Relaxed structures: TiPtAl2

In TiPtAl2, every Pt atom was replaced by Ni or Rh. Each began in the structure of TiPtAl2, and the atoms and the lattice relaxed within its symmetry.

TiNiAl2 (Pmc21), held on the lattice of TiPtAl2, relaxed in PBEsol:
{"group": "Pmc2_1", "cell": {"a": 4.484, "b": 5.502, "c": 4.892}, "sites": [["Al", "2a", 0, 0.3837, 0.0994], ["Al", "2b", 0.5, 0.1571, 0.9106], ["Ni", "2b", 0.5, 0.3611, 0.4107], ["Ti", "2a", 0, 0.1139, 0.5793]]}
